Sc2CrFeB4 (Pmmn)

The starting structure is that of ScCrC2 (Pmmn), with the Cr on one of its sites replaced by Fe, and C replaced by B.

VASP relaxed the atoms and the lattice in PBE, with PBE PAW potentials (B, Sc_sv, Cr_pv, Fe_pv), a 520 eV cutoff, Gaussian smearing of 0.1 eV and 8×3×5 k-points along the computed cell's own vectors. The spins are collinear and spin–orbit coupling is left out, so no moment has an orbital part. An atom's moment is the part within a sphere round it, so the atoms' moments needn't add up to the cell's. In a test, a search of spin orders like the one below ended with antiparallel spins for three in four known antiferromagnets, and with parallel ones for seven in eight ferromagnets.

Computing times, on virtual CPUs of a shared server
Method | k-points | Work | Runs | Total CPU time
PBE (VASP) | 8×3×5 | 1 cell of 16 atoms, relaxed | 5 | 89 min
A total includes any relaxation, mostly from another method's geometry, and further runs for band edges, spin states, other properties or references, whose cells and meshes can differ.

The PBE formation energy is against the pure elements, each relaxed by the same method, and has no fitted corrections. In a test on known compounds, such values lay typically 0.05 eV per atom from measured enthalpies, and over 0.18 in one case of ten. It doesn't show whether the crystal is stable against other compounds.

The crystal is orthorhombic, Pmmn (No. 59, origin choice 1), with a = 3.286 Å, b = 9.720 Å, c = 5.691 Å. These and the sites are of the conventional cell, and the computed one has 16 atoms.

Element | Site | Position | Spin moment in PBE (μB)
B | 4e | 0, 0.4140, 0.4190 | 0.00
B | 4e | 0, 0.0875, 0.0861 | 0.00
Sc | 4e | 0, 0.2498, 0.7486 | 0.00
Cr | 2b | 0, 1/2, 0.0823 | 0.00
Fe | 2a | 0, 0, 0.4136 | 0.00

Property | Method and value
Net spin moment of the 16-atom cell | PBE gives 0.00 μB
Formation energy | PBE gives −0.388 eV/atom
Volume | PBE gives 11.36 Å³ per atom

In PBE the state given has no atom with a moment of 0.1 μB or more, and no gap or one of under 0.1 eV. Its spins started with sizes of 3 μB on Cr and 3 μB on Fe. The crystal was first relaxed from a start with parallel spins, and two other patterns of signs were then tried at that geometry. The first state is the one given. The nearest other had no atom with a moment of 0.1 μB or more, with a net moment of 0.00 μB for this cell, and lay within 1 meV per atom of Cr or Fe of it, above or below. So small a difference leaves the true order open. The relaxation kept the symmetry of the atoms and their starting spins. Any distortions of under 0.02 Å were then averaged out.